Computed properties of Al2SbBr (P-6m2)

Al2SbBr was derived from Ga2BiI (P-6m2; itself made from GaSe by substitution) by replacing I by Br, then replacing Bi by Sb, then replacing Ga by Al.

Method
VASP relaxed the cell in rev-vdW-DF2, with PBE PAW potentials (Al, Br, Sb), a 450 eV cutoff, Gaussian smearing of 0.1 eV.

Computing times, on virtual CPUs of a shared server
Method | k-points | One run
rev-vdW-DF2 (VASP) | 12×12×2 | 2.8 min on 8 CPUs
r2SCAN+rVV10 (VASP) | 12×12×2 | 19 min on 4 CPUs
One run is the wall time to compute the 8-atom cell from scratch, at fixed geometry with those k-points, plus any analysis of its bands, orbitals and charges, which differs between methods.

A machine-learned potential finds that this structure, once disturbed, distorts and gains at least 226 meV per atom. The density of states is a broadened average over interpolated bands, and can be 20% or more from the value at the Fermi level itself. The formation energy's elemental references include the Br2 molecule.

Properties
Property | rev-vdW-DF2
Formation energy (eV/atom) | −0.075
Volume per atom (Å³) | 29.37
Density of states at E_F (states/eV per atom) | 0.22

It has no band gap in rev-vdW-DF2, and the states at the Fermi level are mainly Sb p. Local-orbital LDA in the program CP2K disagrees on the volume per atom, giving 27.27 Å³.

Structure
The crystal is hexagonal (P-6m2). Its primitive cell in POSCAR format:
Al2SbBr
1.0
3.6343 0 0
-1.8172 3.1474 0
0 0 20.5376
Al Br Sb
4 2 2
Direct
0 0 0.0624
0 0 0.9376
0.6667 0.3333 0.4021
0.6667 0.3333 0.5979
0.3333 0.6667 0.6848
0.3333 0.6667 0.3152
0.6667 0.3333 0.8509
0.6667 0.3333 0.1491